Relaxed structures: Pt5InP

Biaxial strain was applied to Pt5InP in the (001) plane. Positive strain is tensile. Indices refer to the conventional cell of the ordered crystal (P4/mmm). The atoms and the rest of the lattice relaxed, so that the only stress is the imposed one.

Pt5InP (P4/mmm), -1.5% biaxial strain in the (001) plane, relaxed in PBEsol (GPAW):
{"group": "P4/mmm", "cell": {"a": 3.891, "c": 7.078}, "sites": [["In", "1c", 0.5, 0.5, 0], ["P", "1b", 0, 0, 0.5], ["Pt", "1a", 0, 0, 0], ["Pt", "4i", 0, 0.5, 0.2978]]}

Pt5InP (P4/mmm), -0.75% biaxial strain in the (001) plane, relaxed in PBEsol (GPAW):
{"group": "P4/mmm", "cell": {"a": 3.921, "c": 7.027}, "sites": [["In", "1c", 0.5, 0.5, 0], ["P", "1b", 0, 0, 0.5], ["Pt", "1a", 0, 0, 0], ["Pt", "4i", 0, 0.5, 0.2973]]}

Pt5InP (P4/mmm), +0.75% biaxial strain in the (001) plane, relaxed in PBEsol (GPAW):
{"group": "P4/mmm", "cell": {"a": 3.98, "c": 6.929}, "sites": [["In", "1c", 0.5, 0.5, 0], ["P", "1b", 0, 0, 0.5], ["Pt", "1a", 0, 0, 0], ["Pt", "4i", 0, 0.5, 0.2961]]}

Pt5InP (P4/mmm), +1.5% biaxial strain in the (001) plane, relaxed in PBEsol (GPAW):
{"group": "P4/mmm", "cell": {"a": 4.01, "c": 6.882}, "sites": [["In", "1c", 0.5, 0.5, 0], ["P", "1b", 0, 0, 0.5], ["Pt", "1a", 0, 0, 0], ["Pt", "4i", 0, 0.5, 0.2954]]}

Pt5InP (P4/mmm), +1.5% biaxial strain in the (001) plane, other dimensions held, relaxed in PBEsol (GPAW):
{"group": "P4/mmm", "cell": {"a": 4.01, "c": 6.978}, "sites": [["In", "1c", 0.5, 0.5, 0], ["P", "1b", 0, 0, 0.5], ["Pt", "1a", 0, 0, 0], ["Pt", "4i", 0, 0.5, 0.2963]]}
